Tetragonal Zr4Ni4AlGaSb2 from first principles

Zr4Ni4AlGaSb2 was built from Zr2Ni2GaSb (I-42d) by replacing 50% of the Ga by Al in an ordered pattern.

HSE06: hybrid DFT (our DFT code), gave the structure
LDA+U: plane-wave DFT (VASP; U = 5.3 eV on Ni d), relaxed for itself
PET-OMat-S: machine-learned potential, relaxed for itself
SCAN: meta-GGA DFT (VASP), at the HSE06 geometry

Computing times, on virtual CPUs of a shared AMD EPYC server
Method | k-points | One run
HSE06 (our DFT code) | 4×4×4 | 3.4 min on 2 CPUs
r2SCAN (our DFT code) | 6×6×6 | 2.6 min on 1 CPU
LDA+U (VASP) | 6×6×6 | not given
SCAN (VASP) | 6×6×6 | not given
RS-DDH (VASP) | 3×3×3 | not given
PET-OMat-S | n/a | under 1 s on 1 CPU
One run is the wall time to compute the 12-atom cell from scratch, at fixed geometry with those k-points, plus any analysis of its bands, orbitals and charges, which differs between methods. One run of RS-DDH (VASP) leaves out the run for its permittivity. Semilocal runs correct the energies, forces and stresses of HSE06 (our DFT code) for a coarse k-mesh, and a single run's time leaves them out.

The properties listed below are for a state with no moment on Ni. Spin-orbit coupling is left out of the properties listed below, though the crystal holds Sb.

Tetragonal, I-4 (No. 82), with a = 5.994 Å, c = 11.986 Å
Ni 8g (0.248, 0.251, 0.3743)
Al 2c (0, 1/2, 1/4)
Ga 2a (0, 0, 0)
Zr 4f (0, 1/2, 0.0060), 4e (0, 0, 0.2429)
Sb 2d (1/2, 0, 1/4), 2b (0, 0, 1/2)

At 0 K, HSE06 finds no imaginary vibration at the zone centre.

Property | Method and value
Band gap (eV) | HSE06 gives 0.77, LDA+U gives 0.16, SCAN gives 0.69
Formation energy (eV/atom) | HSE06 gives −0.827, PET-OMat-S gives −0.688
Volume per atom (Å³) | HSE06 gives 17.95, LDA+U gives 16.93, PET-OMat-S gives 18.30
Bulk modulus (GPa) | PET-OMat-S gives 122
Shear modulus (GPa) | PET-OMat-S gives 72
Debye temperature from elasticity (K) | PET-OMat-S gives 398

GAM in the program VASP disagrees on the formation energy, giving −0.313 eV/atom.